Relaxed structures: TiMoS4

A uniaxial stress strained TiMoS4 along [1-100]. Positive strain is tensile. The atoms and the rest of the lattice relaxed, so that the only stress is the imposed one.

TiMoS4 (P-6m2), -0.75% uniaxial strain along [1-100], relaxed in PBE+D3(BJ) (GPAW):
{"group": "Amm2", "cell": {"a": 11.862, "b": 3.226, "c": 5.535}, "sites": [["Mo", "2b", 0.5, 0, 0.3333], ["S", "4c", 0.129, 0, 0.3342], ["S", "4c", 0.3699, 0, 0.9994], ["Ti", "2a", 0, 0, 0.9995]]}

TiMoS4 (P-6m2), +0.75% uniaxial strain along [1-100], relaxed in PBE+D3(BJ) (GPAW):
{"group": "Amm2", "cell": {"a": 11.842, "b": 3.211, "c": 5.619}, "sites": [["Mo", "2b", 0.5, 0, 0.6666], ["S", "4c", 0.1288, 0, 0.6676], ["S", "4c", 0.3702, 0, 0.9994], ["Ti", "2a", 0, 0, 0.9995]]}

TiMoS4 (P-6m2), +1.5% uniaxial strain along [1-100], relaxed in PBE+D3(BJ) (GPAW):
{"group": "Amm2", "cell": {"a": 11.831, "b": 3.204, "c": 5.661}, "sites": [["Mo", "2b", 0.5, 0, 0.6665], ["S", "4c", 0.1287, 0, 0.6684], ["S", "4c", 0.3703, 0, 0.9987], ["Ti", "2a", 0, 0, 0.9991]]}

TiMoS4 (P-6m2), +1.5% uniaxial strain along [1-100], other dimensions held, relaxed in PBE+D3(BJ) (GPAW):
{"group": "Amm2", "cell": {"a": 11.852, "b": 3.22, "c": 5.661}, "sites": [["Mo", "2b", 0.5, 0, 0.6665], ["S", "4c", 0.1284, 0, 0.668], ["S", "4c", 0.3707, 0, 0.9991], ["Ti", "2a", 0, 0, 0.9994]]}
